Relaxed structures: Pb6Cd2SeTe7

One point defect at a time was put into Pb6Cd2SeTe7: Pb-on-Cd antisite (next to 6 Te); Pb vacancy (site 1 of 6); O interstitial. The perfect cell has 32 atoms. Its lattice was held, and the atoms relaxed.

Pb6Cd2SeTe7 (Pm), relaxed in r2SCAN:
{"group": "Pm", "cell": {"a": 11.043, "b": 4.506, "c": 11.057, "beta": 109.39}, "sites": [["Cd", "1a", 0.9941, 0, 0.4944], ["Cd", "1b", 0.8874, 0.5, 0.1182], ["Pb", "1a", 0.233, 0, 0.2458], ["Pb", "1a", 0.4972, 0, 0.9986], ["Pb", "1a", 0.7577, 0, 0.7525], ["Pb", "1b", 0.1165, 0.5, 0.882], ["Pb", "1b", 0.377, 0.5, 0.6241], ["Pb", "1b", 0.635, 0.5, 0.367], ["Se", "1a", 0.9901, 0, 0.016], ["Te", "1a", 0.2354, 0, 0.7493], ["Te", "1a", 0.5038, 0, 0.5005], ["Te", "1a", 0.7685, 0, 0.2433], ["Te", "1b", 0.1093, 0.5, 0.3804], ["Te", "1b", 0.3716, 0.5, 0.1287], ["Te", "1b", 0.6384, 0.5, 0.8843], ["Te", "1b", 0.8851, 0.5, 0.615]]}

Pb6Cd2SeTe7 (Pm), relaxed in PBEsol:
{"group": "Pm", "cell": {"a": 10.87, "b": 4.451, "c": 10.889, "beta": 109.29}, "sites": [["Cd", "1a", 0.9947, 0, 0.4943], ["Cd", "1b", 0.8868, 0.5, 0.1212], ["Pb", "1a", 0.2355, 0, 0.2485], ["Pb", "1a", 0.4964, 0, 0.9975], ["Pb", "1a", 0.7598, 0, 0.7523], ["Pb", "1b", 0.1136, 0.5, 0.8858], ["Pb", "1b", 0.3775, 0.5, 0.6279], ["Pb", "1b", 0.6342, 0.5, 0.3675], ["Se", "1a", 0.9892, 0, 0.0128], ["Te", "1a", 0.2339, 0, 0.7472], ["Te", "1a", 0.5035, 0, 0.4975], ["Te", "1a", 0.7702, 0, 0.2408], ["Te", "1b", 0.109, 0.5, 0.3804], ["Te", "1b", 0.3717, 0.5, 0.1286], ["Te", "1b", 0.6383, 0.5, 0.8835], ["Te", "1b", 0.8858, 0.5, 0.6142]]}

Pb6Cd2SeTe7 (Pm), relaxed in r2SCAN+rVV10:
{"group": "Pm", "cell": {"a": 10.963, "b": 4.479, "c": 10.975, "beta": 109.36}, "sites": [["Cd", "1a", 0.9955, 0, 0.4952], ["Cd", "1b", 0.8864, 0.5, 0.1199], ["Pb", "1a", 0.2352, 0, 0.2476], ["Pb", "1a", 0.4978, 0, 0.9986], ["Pb", "1a", 0.7595, 0, 0.7529], ["Pb", "1b", 0.1145, 0.5, 0.8841], ["Pb", "1b", 0.3766, 0.5, 0.6262], ["Pb", "1b", 0.634, 0.5, 0.3675], ["Se", "1a", 0.9897, 0, 0.0137], ["Te", "1a", 0.2348, 0, 0.7484], ["Te", "1a", 0.5033, 0, 0.4988], ["Te", "1a", 0.7691, 0, 0.2421], ["Te", "1b", 0.1093, 0.5, 0.3796], ["Te", "1b", 0.3715, 0.5, 0.1279], ["Te", "1b", 0.638, 0.5, 0.8832], ["Te", "1b", 0.8849, 0.5, 0.6143]]}

A neutral Pb-on-Cd antisite (next to 6 Te) in Pb6Cd2SeTe7 (Pm), 32-atom cell, relaxed in r2SCAN:
32
Lattice="0 -9.0122 0 11.0433 0 0.0056 -3.6758 4.5061 10.4282" pbc="T T T"
Pb 5.528 -4.506 0.059
Se 10.877 -4.506 0.124
Se 10.872 0 0.152
Cd 9.343 -6.743 1.236
Cd 9.343 -2.269 1.236
Te 3.657 -6.793 1.321
Te 3.657 -2.22 1.321
Te 7.549 0 2.435
Pb 1.749 -4.506 2.53
Te 7.624 -4.506 2.576
Pb 1.694 0 2.577
Pb 5.634 -6.762 3.844
Pb 5.634 -2.251 3.844
Te -0.113 -6.678 3.894
Te -0.113 -2.334 3.894
Te 3.714 -4.506 5.2
Cd 9.19 -4.506 5.182
Te 3.715 0 5.204
Pb 9.186 0 5.201
Pb 1.855 -2.254 6.518
Te 7.429 -2.342 6.472
Pb 1.855 2.254 6.518
Te 7.429 2.342 6.472
Te -0.183 -4.506 7.763
Pb 5.561 -4.506 7.909
Te -0.083 0 7.918
Pb 5.615 0 7.868
Pb -1.979 -2.269 9.22
Te 3.771 -2.221 9.216
Te 3.771 2.221 9.216
Pb -1.979 2.269 9.22
Pb 1.84 -4.506 10.384

A neutral Pb-on-Cd antisite (next to 6 Te) in Pb6Cd2SeTe7 (Pm), 32-atom cell, relaxed in PBEsol:
32
Lattice="0 -8.902 0 10.8704 0 0.0142 -3.6101 4.451 10.2732" pbc="T T T"
Pb 5.433 -4.451 0.076
Se 10.705 -4.451 0.125
Se 10.696 0 0.154
Cd 9.193 -6.665 1.236
Cd 9.193 -2.237 1.236
Te 3.602 -6.719 1.307
Te 3.602 -2.183 1.307
Te 7.449 0 2.38
Pb 1.745 -4.451 2.499
Te 7.535 -4.451 2.531
Pb 1.665 0 2.563
Pb 5.555 -6.683 3.786
Te -0.109 -6.589 3.843
Te -0.109 -2.313 3.843
Pb 5.555 -2.219 3.786
Te 3.671 -4.451 5.113
Cd 9.053 -4.451 5.109
Te 3.67 0 5.117
Pb 9.048 0 5.132
Te 7.326 -2.323 6.379
Pb 1.823 -2.225 6.445
Pb 1.823 2.225 6.445
Te 7.326 2.323 6.379
Te -0.187 -4.451 7.644
Pb 5.554 0 7.736
Pb 5.474 -4.451 7.798
Te -0.082 0 7.805
Pb -1.974 -2.238 9.109
Te 3.719 -2.184 9.081
Pb -1.974 2.238 9.109
Te 3.719 2.184 9.081
Pb 1.815 -4.451 10.202

A neutral Pb-on-Cd antisite (next to 6 Te) in Pb6Cd2SeTe7 (Pm), 32-atom cell, relaxed in r2SCAN+rVV10:
32
Lattice="0 -8.958 0 10.9628 0 0.0082 -3.6465 4.479 10.3512" pbc="T T T"
Pb 5.487 -4.479 0.067
Se 10.797 -4.479 0.124
Se 10.791 0 0.151
Cd 9.273 -6.705 1.231
Cd 9.273 -2.253 1.231
Te 3.631 -6.755 1.312
Te 3.631 -2.203 1.312
Te 7.5 0 2.411
Pb 1.748 -4.479 2.516
Te 7.577 -4.479 2.554
Pb 1.683 0 2.57
Pb 5.597 -6.722 3.812
Pb 5.597 -2.236 3.812
Te -0.111 -6.636 3.866
Te -0.111 -2.322 3.866
Cd 9.128 -4.479 5.147
Te 3.692 -4.479 5.158
Te 3.693 0 5.162
Pb 9.123 0 5.167
Te 7.379 -2.331 6.423
Te 7.379 2.331 6.423
Pb 1.838 -2.239 6.479
Pb 1.838 2.239 6.479
Te -0.184 -4.479 7.709
Pb 5.587 0 7.802
Pb 5.522 -4.479 7.852
Te -0.085 0 7.863
Te 3.745 -2.205 9.146
Te 3.745 2.205 9.146
Pb -1.98 -2.254 9.164
Pb -1.98 2.254 9.164
Pb 1.828 -4.479 10.296

A neutral Pb vacancy (site 1 of 6) in Pb6Cd2SeTe7 (Pm), 32-atom cell, relaxed in r2SCAN:
31
Lattice="0 -9.0122 0 11.0433 0 0.0056 -3.6758 4.5061 10.4282" pbc="T T T"
Pb 5.486 0 0.011
Se 10.849 0 0.029
Pb 5.329 -4.506 0.132
Se 10.889 -4.506 0.194
Cd 9.396 -6.768 1.218
Cd 9.396 -2.244 1.218
Te 3.604 -6.812 1.383
Te 3.604 -2.201 1.383
Te 7.535 -4.506 2.497
Pb 1.69 -4.506 2.598
Te 7.607 0 2.56
Te -0.202 -6.768 3.924
Pb 5.659 -6.738 3.85
Pb 5.659 -2.274 3.85
Te -0.202 -2.244 3.924
Cd -1.703 -4.506 5.026
Te 3.693 -4.506 5.177
Cd -1.826 0 5.188
Te 3.736 0 5.196
Te 7.541 -2.272 6.419
Te 7.541 2.272 6.419
Pb 1.856 -2.213 6.473
Pb 1.856 2.213 6.473
Pb 5.573 0 7.729
Te -0.13 -4.506 7.844
Te -0.154 0 7.809
Pb 5.623 -4.506 7.975
Te 3.799 -2.235 9.222
Te 3.799 2.235 9.222
Pb -1.982 -2.302 9.275
Pb -1.982 2.302 9.275

A neutral Pb vacancy (site 1 of 6) in Pb6Cd2SeTe7 (Pm), 32-atom cell, relaxed in PBEsol:
31
Lattice="0 -8.902 0 10.8704 0 0.0142 -3.6101 4.451 10.2732" pbc="T T T"
Pb 5.236 -4.451 0.138
Se 10.673 0 0.055
Se 10.721 -4.451 0.164
Cd 9.231 -6.687 1.224
Cd 9.231 -2.215 1.224
Te 3.532 -6.756 1.391
Te 3.532 -2.146 1.391
Te 7.465 -4.451 2.442
Te 7.506 0 2.519
Pb 1.673 -4.451 2.566
Pb 5.574 -6.657 3.801
Pb 5.574 -2.245 3.801
Te -0.187 -6.702 3.858
Te -0.187 -2.2 3.858
Cd -1.656 -4.451 4.951
Te 3.649 -4.451 5.099
Cd -1.789 0 5.115
Te 3.686 0 5.075
Te 7.448 -2.26 6.328
Te 7.448 2.26 6.328
Pb 1.834 -2.188 6.418
Pb 1.834 2.188 6.418
Pb 5.514 0 7.602
Te -0.128 -4.451 7.703
Te -0.157 0 7.696
Pb 5.539 -4.451 7.836
Te 3.732 -2.188 9.086
Te 3.732 2.188 9.086
Pb -1.972 -2.263 9.163
Pb -1.972 2.263 9.163
Pb 1.794 -4.451 10.275

A neutral Pb vacancy (site 1 of 6) in Pb6Cd2SeTe7 (Pm), 32-atom cell, relaxed in r2SCAN+rVV10:
31
Lattice="0 -8.958 0 10.9628 0 0.0082 -3.6465 4.479 10.3512" pbc="T T T"
Pb 5.451 0 0.007
Pb 5.283 -4.479 0.14
Se 10.773 0 0.05
Se 10.812 -4.479 0.173
Cd 9.319 -6.73 1.22
Cd 9.319 -2.228 1.22
Te 3.561 -6.792 1.386
Te 3.561 -2.166 1.386
Te 7.505 -4.479 2.478
Te 7.55 0 2.537
Pb 1.686 -4.479 2.582
Pb 5.615 -6.701 3.825
Pb 5.615 -2.257 3.825
Te -0.177 -6.748 3.882
Te -0.177 -2.21 3.882
Cd -1.663 -4.479 4.986
Te 3.674 -4.479 5.144
Te 3.705 0 5.129
Cd -1.805 0 5.153
Te 7.493 -2.264 6.37
Pb 1.842 -2.202 6.444
Pb 1.842 2.202 6.444
Te 7.493 2.264 6.37
Pb 5.543 0 7.663
Te -0.133 -4.479 7.768
Te -0.154 0 7.762
Pb 5.586 -4.479 7.908
Pb -1.984 -2.281 9.218
Te 3.763 -2.211 9.154
Te 3.763 2.211 9.154
Pb -1.984 2.281 9.218

A neutral O interstitial in Pb6Cd2SeTe7 (Pm), 32-atom cell, relaxed in r2SCAN:
33
Lattice="0 -9.0122 0 11.0433 0 0.0056 -3.6758 4.5061 10.4282" pbc="T T T"
Pb 5.636 -0.011 0.03
Se 10.867 -8.956 0.079
Se 10.988 -4.287 0.149
Te 3.676 -6.731 1.269
Te 3.66 -2.206 1.267
Cd 9.494 -2.107 1.251
Cd 9.57 -6.272 1.417
Pb 1.833 -4.44 2.532
Te 7.546 -0.054 2.546
Pb 1.756 0.058 2.472
Te 7.575 -4.427 2.569
Pb 5.701 -6.679 3.778
Pb 5.66 -2.15 3.809
Te -0.163 -6.695 3.944
Te -0.108 -2.178 3.9
Cd -1.712 -4.396 5.096
Cd -1.711 -0.016 5.076
Te 3.706 0.066 5.159
Te 3.736 -4.461 5.252
Te 7.547 -2.307 6.353
Te 7.526 1.958 6.362
Pb 1.974 2.36 6.564
Pb 1.935 -2.048 6.663
Pb 5.858 -4.652 7.603
Te -0.161 -4.427 7.744
Pb 5.585 -0.044 7.799
Te -0.18 0.081 7.78
O 3.105 -1.394 8.672
Pb -1.925 -2.176 9.141
Te 3.846 2.264 9.183
Pb -1.955 2.407 9.17
Te 4.397 -2.68 9.525
Pb 1.921 -0.006 10.208

A neutral O interstitial in Pb6Cd2SeTe7 (Pm), 32-atom cell, relaxed in PBEsol:
33
Lattice="0 -8.902 0 10.8704 0 0.0142 -3.6101 4.451 10.2732" pbc="T T T"
Se -0.012 -0.063 0.039
Pb 5.219 -0.113 0.014
Se 10.811 -4.334 0.093
Te 3.58 -6.655 1.272
Te 3.614 -2.421 1.268
Cd 9.363 -2.122 1.261
Cd 9.461 -6.274 1.45
Te 7.543 0.057 2.333
Te 7.547 -4.265 2.497
Pb 1.732 -0.025 2.477
Pb 1.696 -4.453 2.608
Pb 5.661 -6.537 3.673
Pb 5.591 -2.104 3.736
Te -0.123 -6.74 3.931
Te -0.124 -2.206 3.912
Cd 9.032 -0.008 5.047
Te 3.733 0.155 4.985
Te 3.763 -4.384 5.097
Cd 9.028 -4.413 5.087
Te 7.418 -2.177 6.282
Te 7.427 2.215 6.254
Pb 2.013 -2.015 6.458
Pb 1.942 2.34 6.496
Te -0.104 -4.354 7.593
Te -0.095 0.04 7.601
Pb 5.652 -4.469 7.748
Pb 5.433 0.021 7.684
O 3.483 -1.269 8.259
Pb -1.919 -2.107 9.043
Pb -1.886 2.338 9.019
Te 3.793 2.299 9.087
Te 3.971 -2.626 9.717
Pb 1.947 -0.096 10.061

A neutral O interstitial in Pb6Cd2SeTe7 (Pm), 32-atom cell, relaxed in r2SCAN+rVV10:
33
Lattice="0 -8.958 0 10.9628 0 0.0082 -3.6465 4.479 10.3512" pbc="T T T"
Pb 5.563 0 0.005
Se 10.776 -8.874 0.099
Se 10.913 -4.297 0.139
Te 3.66 -6.691 1.259
Te 3.646 -2.201 1.26
Cd 9.382 -2.122 1.252
Cd 9.513 -6.333 1.421
Pb 1.811 -4.423 2.526
Te 7.557 -4.396 2.526
Pb 1.745 0.047 2.478
Te 7.525 -0.01 2.52
Pb 5.654 -6.629 3.753
Pb 5.637 -2.132 3.774
Te -0.124 -6.663 3.947
Te -0.101 -2.189 3.867
Cd -1.712 -0.037 5.034
Cd -1.741 -4.411 5.082
Te 3.7 0.079 5.103
Te 3.721 -4.412 5.206
Te 7.509 -2.281 6.307
Te 7.493 1.97 6.308
Pb 1.95 2.35 6.527
Pb 1.902 -2.035 6.583
Pb 5.816 -4.624 7.557
Te -0.138 -4.393 7.704
Te -0.181 0.097 7.723
Pb 5.534 -0.048 7.759
O 3.09 -1.337 8.556
Pb -1.946 -2.149 9.106
Te 3.846 2.263 9.129
Pb -1.95 2.381 9.115
Te 4.345 -2.645 9.426
Pb 1.902 0.002 10.143
